Co3Pt6NiPd2 (P-1)

Co3Pt6NiPd2 was built from CoPt2Ni (P2/m) by replacing 66.7% of the Ni by Pd in an ordered pattern.

Structure relaxed by PBEsol in a DFT program. Relaxed separately: the machine-learned potential MACE-MPA-0 and r2SCAN.

Computing times, on virtual CPUs of a shared AMD EPYC server
Method | k-points | One run
PBEsol | 6×6×5 | 3.2 min on 2 CPUs
r2SCAN | 6×6×5 | 3.3 min on 2 CPUs
MACE-MPA-0 | n/a | under 1 s on 1 CPU
PBEsol+DMFT (w2dynamics) | 6×6×6 | not given
One run is the wall time to compute the 12-atom cell from scratch, at fixed geometry with those k-points, plus any analysis of its bands, orbitals and charges, which differs between methods. DMFT's k-points and times are for primitive cells, which can have fewer atoms, and one run covers its bands and all the iterations of its loop.

Bulk Co3Pt6NiPd2 was computed with parallel spins. At its relaxed geometry under PBEsol, the lower of two antiparallel starts ends about 55 meV per magnetic atom higher, and no other order was tried. The k-mesh alone can make changes of about 3% in the density of states, so its trend here is hardly resolved.

The crystal is triclinic (P-1). Its primitive cell in fractional coordinates:
a, b, c = 5.36, 5.386, 5.985 Å; α, β, γ = 77.13°, 102.32°, 89.8°
Co 0.0021 0.0007 0.0029
Co 0.3333 0.6667 0.3333
Co 0.6646 0.3327 0.6638
Pd 0.0026 0.4943 0.0008
Pd 0.6641 0.8391 0.6659
Ni 0.3333 0.1667 0.3333
Pt 0.4932 0.0005 0.0073
Pt 0.8333 0.6667 0.3333
Pt 0.1735 0.3328 0.6594
Pt 0.1688 0.8361 0.6625
Pt 0.4978 0.4973 0.0041
Pt 0.8333 0.1667 0.3333

At 0 K, PBEsol finds no imaginary vibration at the zone centre.

Formation energy (eV/atom): PBEsol gives −0.013, MACE-MPA-0 gives −0.031, r2SCAN gives −0.092
Spin moment per atom (μB): PBEsol gives 0.75, r2SCAN gives 0.80
Volume per atom (Å³): PBEsol gives 13.69, MACE-MPA-0 gives 14.35, r2SCAN gives 14.12
Bulk modulus (GPa): PBEsol gives 250, MACE-MPA-0 gives 223

It has no band gap in PBEsol, and the states at the Fermi level are mainly Co d and Pt d. Dynamical mean-field theory (PBEsol+DMFT in w2dynamics; U = 7.3 eV and J = 0.88 eV on Co d; U = 8.5 eV and J = 0.93 eV on Ni d; U = 5.1 eV and J = 0.7 eV on Pd d) describes the paramagnet at 600 K. Such results depend on U and J. The paramagnet is a bad metal, in which d electrons of Co scatter too strongly to form quasiparticles, so it has no mass enhancement. It has unscreened d moments of up to 1.8 μB.